Computed properties of Hf4AlC2As (P-6m2)

This crystal was built from Hf4SnC2As (P-6m2) by replacing Sn by Al.

Method
We optimised the atoms and lattice with plane-wave r2SCAN in our DFT code, keeping the symmetry. For comparison we relaxed it with PBEsol (our DFT code).

Computing times, on virtual CPUs of a shared AMD EPYC server
Method | k-points | One run
r2SCAN (our DFT code) | 12×12×3 | 81 s on 1 CPU
PBEsol (our DFT code) | 12×12×3 | 48 s on 1 CPU
rSCAN (GPAW) | 12×12×3 | not given
r2SCAN-L (VASP) | 12×12×3 | not given
HSE06 (our DFT code) | 10×10×3 | 54 s on 8 CPUs
One run is the wall time to compute the 8-atom cell from scratch, at fixed geometry with those k-points, plus any analysis of its bands, orbitals and charges, which differs between methods.

The formation energy's elemental references include diamond-cubic C. The resistivity is only the part that phonons cause in a perfect, ordered crystal, by the Boltzmann equation with harmonic phonons and no thermal expansion. In tests, half of 74 compounds measured 1.1 to 2 times r2SCAN's value, or 1.2 to 2.1 times PBEsol's, in part from their defects. A quarter measured more, carbides often several times as much, and a few about a third less than was computed. Spin-orbit coupling is left out, and can matter with Hf: in tests with Ta, W, Re, Ir and Pt, leaving it out put the resistivity 4 to 36% low. The mean over directions is the inverse of the mean conductivity, and is near a polycrystal's value.

Structure
data_Hf4AlC2As
_symmetry_space_group_name_H-M 'P-6m2'
_symmetry_Int_Tables_number 187
_cell_length_a 3.344
_cell_length_b 3.344
_cell_length_c 13.383
_cell_angle_alpha 90
_cell_angle_beta 90
_cell_angle_gamma 120
loop_
_atom_site_label
_atom_site_fract_x
_atom_site_fract_y
_atom_site_fract_z
C1 0.3333 0.6667 0.2643
As1 0 0 0.5
Al1 0.6667 0.3333 0
Hf1 0.6667 0.3333 0.3568
Hf2 0 0 0.1716

Properties
Method | Formation energy (eV/atom) | Volume per atom (Å³) | Resistivity from phonons at 300 K (mean over directions), in μΩ cm | Bulk modulus (GPa)
r2SCAN | −0.945 | 16.20 | 28.4 | n/a
PBEsol | −0.873 | 15.88 | 27.0 | 155

It has no band gap in r2SCAN, and the states at the Fermi level are mainly Hf d. It has none in HSE06 either.

Stability
At 0 K, r2SCAN finds no imaginary vibration in a supercell of 256 atoms.